Relaxed structures: La2AsSb

Films of La2AsSb with (11-20) faces were cut to different thicknesses. Each has the bulk's composition, and bare surfaces. Indices refer to the conventional cell of the ordered crystal (P63/mmc). The in-plane lattice was held at the bulk's, and all atoms relaxed.

La2AsSb (P63/mmc), relaxed in r2SCAN+rVV10:
{"group": "P6_3/mmc", "cell": {"a": 4.463, "c": 15.106}, "sites": [["As", "2a", 0, 0, 0], ["La", "4f", "1/3", "2/3", 0.6153], ["Sb", "2c", "1/3", "2/3", 0.25]]}

The (11-20) surface of La2AsSb (P63/mmc), 4.4 Å film, relaxed in r2SCAN:
16
Lattice="15.1593 0 0 0 7.766 0 0 0 15.2037" pbc="T T F"
Sb 11.369 0.912 6.422
Sb 3.79 6.854 6.422
La 1.795 1.524 6.783
La 5.784 1.524 6.783
As 0 3.883 6.782
As 7.58 3.883 6.782
La 9.375 6.242 6.783
La 13.364 6.242 6.783
As 0 0 8.422
As 7.58 0 8.422
La 9.375 2.359 8.421
La 13.364 2.359 8.421
La 1.795 5.407 8.421
La 5.784 5.407 8.421
Sb 3.79 2.971 8.782
Sb 11.369 4.795 8.782

The (11-20) surface of La2AsSb (P63/mmc), 4.4 Å film, relaxed in PBEsol:
16
Lattice="15.0001 0 0 0 7.6341 0 0 0 15.2037" pbc="T T F"
Sb 11.25 0.914 6.542
Sb 3.75 6.721 6.542
La 1.754 1.48 6.711
La 5.746 1.48 6.711
La 9.254 6.154 6.711
La 13.246 6.154 6.711
As 0 3.817 6.822
As 7.5 3.817 6.822
As 0 0 8.382
As 7.5 0 8.382
La 9.254 2.337 8.492
La 13.246 2.337 8.492
La 1.754 5.297 8.492
La 5.746 5.297 8.492
Sb 3.75 2.903 8.662
Sb 11.25 4.731 8.662

The (11-20) surface of La2AsSb (P63/mmc), 6.6 Å film, relaxed in r2SCAN:
24
Lattice="15.1593 0 0 0 7.766 0 0 0 17.4074" pbc="T T F"
Sb 11.369 0.805 6.404
Sb 3.79 6.961 6.404
La 1.655 1.469 6.617
La 5.924 1.469 6.617
La 9.235 6.297 6.617
La 13.504 6.297 6.617
As 0 3.883 6.697
As 7.58 3.883 6.697
As 0 0 8.704
As 7.58 0 8.704
La 9.386 2.505 8.704
La 13.353 2.505 8.704
Sb 3.79 2.682 8.704
Sb 11.369 5.084 8.704
La 1.806 5.261 8.704
La 5.774 5.261 8.704
As 0 3.883 10.711
As 7.58 3.883 10.711
La 1.655 1.469 10.791
La 5.924 1.469 10.791
La 9.235 6.297 10.791
La 13.504 6.297 10.791
Sb 11.369 0.805 11.004
Sb 3.79 6.961 11.004

The (11-20) surface of La2AsSb (P63/mmc), 6.6 Å film, relaxed in PBEsol:
24
Lattice="15.0001 0 0 0 7.6341 0 0 0 17.4074" pbc="T T F"
Sb 11.25 0.826 6.508
Sb 3.75 6.808 6.508
La 1.626 1.423 6.634
La 5.874 1.423 6.634
La 9.126 6.211 6.634
La 13.374 6.211 6.634
As 0 3.817 6.712
As 7.5 3.817 6.712
As 0 0 8.704
As 7.5 0 8.704
La 9.285 2.49 8.704
La 13.215 2.49 8.704
Sb 3.75 2.58 8.704
La 1.785 5.144 8.704
La 5.715 5.144 8.704
Sb 11.25 5.054 8.704
As 0 3.817 10.695
As 7.5 3.817 10.695
La 1.626 1.423 10.773
La 5.874 1.423 10.773
La 9.126 6.211 10.773
La 13.374 6.211 10.773
Sb 11.25 0.826 10.899
Sb 3.75 6.808 10.899

The (11-20) surface of La2AsSb (P63/mmc), 8.8 Å film, relaxed in r2SCAN:
32
Lattice="15.1593 0 0 0 7.766 0 0 0 19.6111" pbc="T T F"
Sb 11.369 0.911 6.462
Sb 3.79 6.855 6.462
La 1.678 1.419 6.653
La 5.902 1.419 6.653
As 0 3.883 6.7
As 7.58 3.883 6.7
La 9.257 6.347 6.653
La 13.481 6.347 6.653
La 9.368 2.507 8.583
La 13.371 2.507 8.583
Sb 3.79 2.705 8.596
Sb 11.369 5.061 8.596
La 1.788 5.259 8.583
La 5.791 5.259 8.583
As 0 0 8.662
As 7.58 0 8.662
As 0 3.883 10.949
As 7.58 3.883 10.949
Sb 11.369 1.178 11.015
La 1.788 1.376 11.028
La 5.791 1.376 11.028
La 9.368 6.39 11.028
La 13.371 6.39 11.028
Sb 3.79 6.588 11.015
As 0 0 12.911
As 7.58 0 12.911
La 9.257 2.464 12.958
La 13.481 2.464 12.958
La 1.678 5.302 12.958
La 5.902 5.302 12.958
Sb 3.79 2.972 13.149
Sb 11.369 4.794 13.149

The (11-20) surface of La2AsSb (P63/mmc), 8.8 Å film, relaxed in PBEsol:
32
Lattice="15.0001 0 0 0 7.6341 0 0 0 19.6111" pbc="T T F"
Sb 11.25 0.901 6.597
Sb 3.75 6.733 6.597
La 1.642 1.384 6.669
La 5.858 1.384 6.669
La 9.142 6.25 6.669
La 13.358 6.25 6.669
As 0 3.817 6.752
As 7.5 3.817 6.752
La 9.26 2.486 8.649
La 13.24 2.486 8.649
Sb 3.75 2.646 8.581
Sb 11.25 4.988 8.581
La 1.76 5.148 8.649
La 5.74 5.148 8.649
As 0 0 8.677
As 7.5 0 8.677
As 0 3.817 10.934
As 7.5 3.817 10.934
Sb 11.25 1.171 11.03
La 1.76 1.331 10.962
La 5.74 1.331 10.962
La 9.26 6.303 10.962
La 13.24 6.303 10.962
Sb 3.75 6.463 11.03
As 0 0 12.859
As 7.5 0 12.859
La 9.142 2.433 12.942
La 13.358 2.433 12.942
La 1.642 5.201 12.942
La 5.858 5.201 12.942
Sb 3.75 2.916 13.014
Sb 11.25 4.718 13.014

The (11-20) surface of La2AsSb (P63/mmc), 11.0 Å film, relaxed in r2SCAN:
40
Lattice="15.1593 0 0 0 7.766 0 0 0 21.8148" pbc="T T F"
Sb 11.369 0.883 6.423
Sb 3.79 6.883 6.423
La 1.675 1.436 6.606
La 5.904 1.436 6.606
La 9.255 6.33 6.606
La 13.484 6.33 6.606
As 0 3.883 6.654
As 7.58 3.883 6.654
La 9.365 2.536 8.618
La 13.374 2.536 8.618
Sb 3.79 2.659 8.627
Sb 11.369 5.107 8.627
La 1.785 5.23 8.618
La 5.794 5.23 8.618
As 0 0 8.653
As 7.58 0 8.653
Sb 11.369 1.181 10.907
La 1.718 1.343 10.907
La 5.861 1.343 10.907
As 0 3.883 10.907
As 7.58 3.883 10.907
La 9.298 6.423 10.907
La 13.441 6.423 10.907
Sb 3.79 6.585 10.907
As 0 0 13.162
As 7.58 0 13.162
La 9.365 2.536 13.196
La 13.374 2.536 13.196
Sb 3.79 2.659 13.187
Sb 11.369 5.107 13.187
La 1.785 5.23 13.196
La 5.794 5.23 13.196
La 1.675 1.436 15.208
La 5.904 1.436 15.208
As 0 3.883 15.161
As 7.58 3.883 15.161
La 9.255 6.33 15.208
La 13.484 6.33 15.208
Sb 11.369 0.883 15.391
Sb 3.79 6.883 15.391

The (11-20) surface of La2AsSb (P63/mmc), 11.0 Å film, relaxed in PBEsol:
40
Lattice="15.0001 0 0 0 7.6341 0 0 0 21.8148" pbc="T T F"
Sb 11.25 0.888 6.586
Sb 3.75 6.746 6.586
La 1.645 1.399 6.655
La 5.855 1.399 6.655
As 0 3.817 6.706
As 7.5 3.817 6.706
La 9.145 6.235 6.655
La 13.355 6.235 6.655
As 0 0 8.683
As 7.5 0 8.683
La 9.254 2.514 8.681
La 13.246 2.514 8.681
Sb 3.75 2.587 8.655
Sb 11.25 5.048 8.655
La 1.754 5.12 8.681
La 5.746 5.12 8.681
Sb 11.25 1.178 10.907
La 1.694 1.305 10.907
La 5.806 1.305 10.907
As 0 3.817 10.907
As 7.5 3.817 10.907
La 9.194 6.329 10.907
La 13.306 6.329 10.907
Sb 3.75 6.456 10.907
As 0 0 13.132
As 7.5 0 13.132
La 9.254 2.514 13.133
La 13.246 2.514 13.133
La 1.754 5.12 13.133
La 5.746 5.12 13.133
Sb 3.75 2.587 13.16
Sb 11.25 5.048 13.16
As 0 3.817 15.109
As 7.5 3.817 15.109
Sb 11.25 0.888 15.229
La 1.645 1.399 15.16
La 5.855 1.399 15.16
La 9.145 6.235 15.16
La 13.355 6.235 15.16
Sb 3.75 6.746 15.229

The (11-20) surface of La2AsSb (P63/mmc), 11.0 Å film, relaxed in r2SCAN+rVV10:
40
Lattice="15.1063 0 0 0 7.7306 0 0 0 21.8148" pbc="T T F"
Sb 11.33 0.897 6.45
Sb 3.777 6.834 6.45
La 1.667 1.424 6.613
La 5.886 1.424 6.613
La 9.22 6.307 6.613
La 13.439 6.307 6.613
As 0 3.865 6.663
As 7.553 3.865 6.663
La 9.331 2.531 8.633
La 13.328 2.531 8.633
Sb 3.777 2.634 8.637
Sb 11.33 5.097 8.637
La 1.778 5.2 8.633
La 5.775 5.2 8.633
As 0 0 8.662
As 7.553 0 8.662
Sb 11.33 1.184 10.907
La 1.712 1.332 10.907
La 5.841 1.332 10.907
As 0 3.865 10.907
As 7.553 3.865 10.907
La 9.265 6.399 10.907
La 13.395 6.399 10.907
Sb 3.777 6.547 10.907
As 0 0 13.152
As 7.553 0 13.152
La 9.331 2.531 13.181
La 13.328 2.531 13.181
Sb 3.777 2.634 13.178
Sb 11.33 5.097 13.178
La 1.778 5.2 13.181
La 5.775 5.2 13.181
La 1.667 1.424 15.202
La 5.886 1.424 15.202
As 0 3.865 15.152
As 7.553 3.865 15.152
La 9.22 6.307 15.202
La 13.439 6.307 15.202
Sb 11.33 0.897 15.364
Sb 3.777 6.834 15.364
